Relaxed structures: GeN2

Hydrostatic pressure was applied to GeN2. The atoms and the lattice relaxed at each pressure.

GeN2 (Pa-3), at 5 GPa, relaxed in r2SCAN:
{"group": "Pa-3", "cell": {"a": 4.651}, "sites": [["Ge", "4a", 0, 0, 0], ["N", "8c", 0.09, 0.59, 0.91]]}

GeN2 (Pa-3), at 5 GPa, relaxed in PBEsol:
{"group": "Pa-3", "cell": {"a": 4.655}, "sites": [["Ge", "4a", 0, 0, 0], ["N", "8c", 0.0889, 0.5889, 0.9111]]}

GeN2 (Pa-3), at 10 GPa, relaxed in r2SCAN:
{"group": "Pa-3", "cell": {"a": 4.626}, "sites": [["Ge", "4a", 0, 0, 0], ["N", "8c", 0.0902, 0.5902, 0.9098]]}

GeN2 (Pa-3), at 10 GPa, relaxed in PBEsol:
{"group": "Pa-3", "cell": {"a": 4.629}, "sites": [["Ge", "4a", 0, 0, 0], ["N", "8c", 0.0892, 0.5892, 0.9108]]}

GeN2 (Pa-3), at 15 GPa, relaxed in r2SCAN:
{"group": "Pa-3", "cell": {"a": 4.603}, "sites": [["Ge", "4a", 0, 0, 0], ["N", "8c", 0.0904, 0.5904, 0.9096]]}

GeN2 (Pa-3), at 15 GPa, relaxed in PBEsol:
{"group": "Pa-3", "cell": {"a": 4.605}, "sites": [["Ge", "4a", 0, 0, 0], ["N", "8c", 0.0895, 0.5895, 0.9105]]}

GeN2 (Pa-3), at 20 GPa, relaxed in r2SCAN:
{"group": "Pa-3", "cell": {"a": 4.581}, "sites": [["Ge", "4a", 0, 0, 0], ["N", "8c", 0.0906, 0.5906, 0.9094]]}

GeN2 (Pa-3), at 20 GPa, relaxed in PBEsol:
{"group": "Pa-3", "cell": {"a": 4.582}, "sites": [["Ge", "4a", 0, 0, 0], ["N", "8c", 0.0897, 0.5897, 0.9103]]}
